Crystal record: In4Al2B2Sb5As3 (Imm2)

In4Al2B2Sb5As3 was derived from In2AlBP4 (Amm2; itself made from InP by substitution) by replacing P by As, then replacing 62.5% of the As by Sb in an ordered pattern.

How was it computed?
We optimised the atoms and lattice with plane-wave r2SCAN in VASP, keeping the symmetry. For comparison we relaxed it with PBEsol (VASP) and the machine-learned potential MACE-MPA-0.

Computing times, on virtual CPUs of a shared Intel Xeon server
Method | k-points | One run
r2SCAN (VASP) | 5×5×5 | not given
r2SCAN (GPAW) | 5×5×5 | 34 min on 8 CPUs
PBEsol (VASP) | 5×5×5 | not given
r2SCAN+rVV10 (VASP) | 5×5×5 | not given
TASK (GPAW) | 5×5×5 | 30 min on 8 CPUs
MACE-MPA-0 | n/a | under 1 s on 1 CPU
One run is the wall time to compute the 16-atom cell from scratch, at fixed geometry with those k-points, plus any analysis of its bands, orbitals and charges, which differs between methods.

A machine-learned potential finds that this structure, once disturbed, distorts and gains at least 24 meV per atom.

Where are the atoms?
The crystal is orthorhombic (Imm2). Its primitive cell in extended XYZ format, in Å:
16
Lattice="8.389 0 0 0 -8.4643 0 -4.1945 4.2322 -6.0671" pbc="T T T"
B 6.221 -4.232 -0.012
B 2.168 -4.232 -0.012
Al 2.202 0 -0.073
Al 6.187 0 -0.073
Sb 2.083 1.947 -4.787
Sb -2.083 1.947 -4.787
Sb 0 0 -1.438
Sb 2.083 -1.947 -4.787
Sb -2.083 -1.947 -4.787
As 4.194 0 -1.457
As 4.194 -4.232 -1.209
As 0 -4.232 -1.182
In 4.194 -2.151 -2.94
In 0 -2.254 -2.959
In 4.194 -6.313 -2.94
In 0 -6.21 -2.959

What does the calculation predict?
Property | r2SCAN | PBEsol | MACE-MPA-0
Formation energy (eV/atom) | 0.042 | 0.167 | 0.102
Volume per atom (Å³) | 26.93 | 26.47 | 27.37
Bulk modulus (GPa) | n/a | n/a | 51

It has no band gap in r2SCAN. The hybrid ωB97X in the program VASP has no result, as it failed a test of convergence.

What is known of its stability?
At 0 K, MACE-MPA-0 finds no imaginary vibration at the zone centre. In r2SCAN it is unstable against its elements.